Ge7Si5 (P3m1)

The starting structure is that of Ge (P6_3/mmc), with 5/12 of the Ge replaced by Si in one ordered arrangement.

The geometry is from PBEsol (GPAW, 550 eV cutoff) under symmetry constraints. Single-point runs followed with SCAN (VASP). Values from the machine-learned potential SevenNet-l3i5 follow a separate relaxation.

Computing times, on virtual CPUs of a shared server
Method | k-points | One run
PBEsol (GPAW) | 7×7×1 | 77 s on 2 CPUs
SCAN (VASP) | 7×7×1 | not given
SevenNet-l3i5 | n/a | under 1 s on 1 CPU
One run is the wall time to compute the 12-atom cell from scratch, at fixed geometry with those k-points, plus any analysis of its bands, orbitals and charges, which differs between methods.

The crystal is trigonal (P3m1). Its primitive cell in extended XYZ format, in Å:
12
Lattice="3.9264 0 0 -1.9632 3.4004 0 0 0 19.4681" pbc="T T T"
Si 0 0 0.31
Si 1.963 1.133 12.676
Si 0 0 13.427
Si 0 0 15.794
Si 1.963 1.133 19.031
Ge 1.963 1.133 3.6
Ge 0 0 2.73
Ge 1.963 1.133 6.061
Ge 0 0 6.927
Ge 1.963 1.133 10.258
Ge 0 0 9.388
Ge 1.963 1.133 16.608

Property | PBEsol | SevenNet-l3i5 | SCAN
Band gap (eV) | 0.07 | n/a | 0.26
Formation energy (eV/atom) | 0.035 | 0.027 | n/a
Volume per atom (Å³) | 21.66 | 22.34 | n/a
Bulk modulus (GPa) | n/a | 69 | n/a

The PBEsol gap is so narrow that the bands may be crossed or inverted.

At 0 K, SevenNet-l3i5 finds no imaginary vibration in a supercell of 48 atoms. In PBEsol it is unstable against its elements.